Crystal record: Sc3SiVO9 (P63)

The starting structure is that of Tb3BWO9 (P63), with W replaced by V, B replaced by Si, and Tb replaced by Sc.

VASP relaxed the atoms and the lattice in PBE+U, with PBE PAW potentials (O, Si, Sc_sv, V_pv), a 520 eV cutoff, Gaussian smearing of 0.05 eV, U = 3.25 eV on V d and 3×3×5 k-points along the computed cell's own vectors. r2SCAN was run once at that geometry, with no U, from the same starting spins. The spins are collinear and spin–orbit coupling is left out, so no moment has an orbital part. An atom's moment is the part within a sphere round it, so the atoms' moments needn't add up to the cell's.

Computing times, on virtual CPUs of a shared Intel Xeon server
Method | k-points | Work | Runs | Total CPU time
PBE+U (VASP) | 3×3×5 | 1 cell of 28 atoms, relaxed | 3 | 62 min
r2SCAN (VASP) | 3×3×5 | 1 cell of 28 atoms, fixed geometry | 1 | 67 min
A total includes any relaxation, mostly from another method's geometry, and further runs for band edges, spin states, other properties or references, whose cells and meshes can differ.

The atoms moved far, or the cell changed much in shape, as it relaxed. So its bonds may not be those of the starting structure. The PBE+U formation energy is against the pure elements, each relaxed by the same method but with no U on V. It includes the fitted corrections of Wang et al. (2021) that the Materials Project uses: −0.687 eV for each O and −1.700 eV for each V. In a test on known compounds, such values lay typically 0.05 eV per atom from measured enthalpies, and over 0.18 in one case of ten. It doesn't show whether the crystal is stable against other compounds.

Net spin moment of the 28-atom cell: PBE+U gives 0.00 μB, r2SCAN gives 0.01 μB
Formation energy: PBE+U gives −3.313 eV/atom
Volume: PBE+U gives 11.19 Å³ per atom

In PBE+U the state given has no atom with a moment of 0.1 μB or more, and a gap at the computed k-points. Its spins started with sizes of 3 μB on V. The crystal was first relaxed from a start with parallel spins, and one other pattern of signs was then tried at that geometry. That ended with much the same moments as the first. An order that wasn't tried may lie lower. The relaxation kept the symmetry of the atoms and their starting spins. Any distortions of under 0.02 Å were then averaged out.

The crystal is hexagonal, P63 (No. 173), with a = 8.738 Å, c = 4.739 Å. These and the sites are of the conventional cell, and the computed one has 28 atoms.

Element | Site | Position | Spin moment in PBE+U (μB) | Spin moment in r2SCAN (μB)
O | 6c | 0.4579, 0.2436, 0.4634 | 0.00 | 0.00
O | 6c | 0.0856, 0.1818, 0.4441 | 0.00 | 0.00
O | 6c | 0.1251, 0.5511, 0.4082 | 0.00 | 0.00
Si | 2a | 0, 0, 0.1945 | 0.00 | 0.00
Sc | 6c | 0.3694, 0.0364, 0.1755 | 0.00 | 0.00
V | 2b | 1/3, 2/3, 0.1650 | 0.00 | 0.00